Relaxed structures: WC

In WC, one W atom in 18 was replaced by Zr or Pb. All runs used one cell of 36 atoms, in which the atoms and the lattice relaxed.

Zr substituting for W in WC (P-6m2), 1 in 18, relaxed in r2SCAN:
{"group": "R3m", "cell": {"a": 8.786, "c": 17.057}, "sites": [["C", "9b", 0.2187, 0.4374, 0.7533], ["C", "9b", 0.2189, 0.4377, 0.5799], ["C", "9b", 0.2214, 0.1107, 0.4164], ["C", "9b", 0.2217, 0.1108, 0.5835], ["C", "9b", 0.222, 0.444, 0.4165], ["C", "9b", 0.2221, 0.4442, 0.917], ["W", "3a", 0, 0, 0.1672], ["W", "3a", 0, 0, 0.3334], ["W", "3a", 0, 0, 0.5], ["W", "3a", 0, 0, 0.6666], ["W", "3a", 0, 0, 0.8327], ["W", "18c", 0.0002, 0.3343, 0.1667], ["W", "18c", 0.0022, 0.3337, 0.3333], ["Zr", "3a", 0, 0, 0.0001]]}

Zr substituting for W in WC (P-6m2), 1 in 18, relaxed in PBEsol:
{"group": "R3m", "cell": {"a": 8.741, "c": 17.004}, "sites": [["C", "9b", 0.2187, 0.4375, 0.7531], ["C", "9b", 0.2189, 0.4378, 0.5802], ["C", "9b", 0.2215, 0.1107, 0.4164], ["C", "9b", 0.2216, 0.1108, 0.5834], ["C", "9b", 0.222, 0.444, 0.4166], ["C", "9b", 0.2221, 0.4442, 0.9169], ["W", "3a", 0, 0, 0.1671], ["W", "3a", 0, 0, 0.3334], ["W", "3a", 0, 0, 0.5], ["W", "3a", 0, 0, 0.6666], ["W", "3a", 0, 0, 0.8329], ["W", "18c", 0.0003, 0.3343, 0.1667], ["W", "18c", 0.002, 0.3338, 0.3333], ["Zr", "3a", 0, 0, 0.0001]]}

Zr substituting for W in WC (P-6m2), 1 in 18, relaxed in r2SCAN+SOC:
{"group": "R3m", "cell": {"a": 8.782, "c": 17.053}, "sites": [["C", "9b", 0.2187, 0.4374, 0.7533], ["C", "9b", 0.2189, 0.4378, 0.5799], ["C", "9b", 0.2215, 0.1107, 0.4165], ["C", "9b", 0.2217, 0.1109, 0.5835], ["C", "9b", 0.222, 0.444, 0.4165], ["C", "9b", 0.2221, 0.4441, 0.917], ["W", "3a", 0, 0, 0.1672], ["W", "3a", 0, 0, 0.3334], ["W", "3a", 0, 0, 0.5], ["W", "3a", 0, 0, 0.6666], ["W", "3a", 0, 0, 0.8328], ["W", "18c", 0.0002, 0.3343, 0.1667], ["W", "18c", 0.0021, 0.3337, 0.3333], ["Zr", "3a", 0, 0, 0.0001]]}

Zr substituting for W in WC (P-6m2), 1 in 18, relaxed in HSE06:
{"group": "R3m", "cell": {"a": 8.745, "c": 17.0}, "sites": [["C", "9b", 0.2188, 0.4376, 0.7533], ["C", "9b", 0.219, 0.4379, 0.5799], ["C", "9b", 0.2214, 0.1107, 0.4164], ["C", "9b", 0.2218, 0.1109, 0.5835], ["C", "9b", 0.222, 0.4439, 0.4165], ["C", "9b", 0.2221, 0.4441, 0.9169], ["W", "3a", 0, 0, 0.1671], ["W", "3a", 0, 0, 0.3334], ["W", "3a", 0, 0, 0.5], ["W", "3a", 0, 0, 0.6666], ["W", "3a", 0, 0, 0.8328], ["W", "18c", 0.0001, 0.3343, 0.1667], ["W", "18c", 0.0019, 0.3336, 0.3333], ["Zr", "3a", 0, 0, 0.0001]]}

Pb substituting for W in WC (P-6m2), 1 in 18, relaxed in r2SCAN:
{"group": "R3m", "cell": {"a": 8.814, "c": 17.075}, "sites": [["C", "9b", 0.2124, 0.4248, 0.5775], ["C", "9b", 0.2125, 0.4251, 0.7554], ["C", "9b", 0.2213, 0.1107, 0.5841], ["C", "9b", 0.2213, 0.1107, 0.4159], ["C", "9b", 0.2215, 0.1107, 0.2504], ["C", "9b", 0.2215, 0.1108, 0.7499], ["Pb", "3a", 0, 0, 0], ["W", "3a", 0, 0, 0.1663], ["W", "3a", 0, 0, 0.3332], ["W", "3a", 0, 0, 0.5001], ["W", "3a", 0, 0, 0.6668], ["W", "3a", 0, 0, 0.8332], ["W", "18c", 0.0004, 0.3318, 0.5], ["W", "18c", 0.0044, 0.3338, 0.3334]]}

Pb substituting for W in WC (P-6m2), 1 in 18, relaxed in PBEsol:
{"group": "R3m", "cell": {"a": 8.773, "c": 17.018}, "sites": [["C", "9b", 0.2122, 0.4243, 0.5778], ["C", "9b", 0.2123, 0.4245, 0.7552], ["C", "9b", 0.2212, 0.1106, 0.584], ["C", "9b", 0.2212, 0.1106, 0.416], ["C", "9b", 0.2214, 0.1107, 0.2502], ["C", "9b", 0.2214, 0.1107, 0.7501], ["Pb", "3a", 0, 0, 0], ["W", "3a", 0, 0, 0.166], ["W", "3a", 0, 0, 0.3331], ["W", "3a", 0, 0, 0.5001], ["W", "3a", 0, 0, 0.6669], ["W", "3a", 0, 0, 0.8335], ["W", "18c", 0.0003, 0.3318, 0.5], ["W", "18c", 0.0043, 0.3337, 0.3334]]}

Pb substituting for W in WC (P-6m2), 1 in 18, relaxed in r2SCAN+SOC:
{"group": "R3m", "cell": {"a": 8.81, "c": 17.07}, "sites": [["C", "9b", 0.2124, 0.4249, 0.5775], ["C", "9b", 0.2126, 0.4251, 0.7555], ["C", "9b", 0.2213, 0.1107, 0.5841], ["C", "9b", 0.2214, 0.1107, 0.4159], ["C", "9b", 0.2215, 0.1107, 0.7499], ["C", "9b", 0.2215, 0.1108, 0.2504], ["Pb", "3a", 0, 0, 0.0001], ["W", "3a", 0, 0, 0.1663], ["W", "3a", 0, 0, 0.3332], ["W", "3a", 0, 0, 0.5001], ["W", "3a", 0, 0, 0.6668], ["W", "3a", 0, 0, 0.8333], ["W", "18c", 0.0004, 0.3318, 0.5], ["W", "18c", 0.0043, 0.3338, 0.3334]]}

Pb substituting for W in WC (P-6m2), 1 in 18, relaxed in HSE06:
{"group": "R3m", "cell": {"a": 8.772, "c": 17.007}, "sites": [["C", "9b", 0.2125, 0.425, 0.5777], ["C", "9b", 0.2127, 0.4254, 0.7553], ["C", "9b", 0.2212, 0.1106, 0.584], ["C", "9b", 0.2213, 0.1107, 0.75], ["C", "9b", 0.2214, 0.1107, 0.4158], ["C", "9b", 0.2215, 0.1108, 0.2504], ["Pb", "3a", 0, 0, 0.0001], ["W", "3a", 0, 0, 0.166], ["W", "3a", 0, 0, 0.3332], ["W", "3a", 0, 0, 0.5001], ["W", "3a", 0, 0, 0.6668], ["W", "3a", 0, 0, 0.8335], ["W", "18c", 0.0005, 0.3319, 0.5], ["W", "18c", 0.0043, 0.3338, 0.3334]]}
